Computed properties of Rb3KZn2As2H2 (Pm)

Rb3KZn2As2H2 was derived from K2ZnAsH (P21/m) by replacing 75% of the K by Rb in an ordered pattern.

r2SCAN: meta-GGA DFT (our DFT code), gave the structure
HSE06: hybrid DFT (VASP), relaxed for itself
PBEsol: plane-wave DFT (our DFT code), relaxed for itself
r2SCAN+rVV10: meta-GGA DFT (our DFT code), relaxed for itself

Computing times, on virtual CPUs of a shared AMD EPYC server
Method | k-points | One run
r2SCAN (our DFT code) | 4×6×3 | 79 s on 1 CPU
PBEsol (our DFT code) | 4×6×3 | 39 s on 1 CPU
r2SCAN+rVV10 (our DFT code) | 4×6×3 | 40 s on 1 CPU
HSE06 (VASP) | 3×4×2 | not given
HSE06 (our DFT code) | 3×4×2 | 95 s on 1 CPU
One run is the wall time to compute the 10-atom cell from scratch, at fixed geometry with those k-points, plus any analysis of its bands, orbitals and charges, which differs between methods. Semilocal runs correct the energies, forces and stresses of HSE06 (VASP) and HSE06 (our DFT code) for a coarse k-mesh, and a single run's time leaves them out.

The HSE06 k-mesh is coarse, which can put its gap about 0.05 eV off.

Property | r2SCAN | HSE06 | PBEsol | r2SCAN+rVV10
Band gap (eV) | 1.96 | 2.26 | 1.57 | 1.95
Formation energy (eV/atom) | −0.463 | −0.398 | −0.336 | −0.458
Volume per atom (Å³) | 27.88 | 28.44 | 27.11 | 27.16
Mean static permittivity | 9.1 | n/a | 10.3 | n/a
Bulk modulus (GPa) | n/a | n/a | 20 | n/a
Harmonic-mean electron mass (m_e) | 0.391 | n/a | 0.359 | 0.392
Long-wavelength refractive index | 2.26 | n/a | 2.43 | n/a
Shear modulus (GPa) | n/a | n/a | 11 | n/a

In r2SCAN the gap is indirect; the valence edge is mainly As p. MS0 in the program VASP has no result, as its relaxation didn't settle in 14 steps.

At 0 K, r2SCAN finds no imaginary vibration at the zone centre.

The crystal is monoclinic, Pm (No. 6), with a = 7.140 Å, b = 4.193 Å, c = 9.904 Å, β = 109.9°. Its sites are H 1b (0.791, 1/2, 0.826), 1a (0.207, 0, 0.164); Rb 1b (0.191, 1/2, 0.407), 1a (0.808, 0, 0.596), 1a (0.784, 0, 0.048); K 1b (0.230, 1/2, 0.955); Zn 1b (0.538, 1/2, 0.761), 1a (0.458, 0, 0.238); As 1b (0.636, 1/2, 0.284), 1a (0.358, 0, 0.721).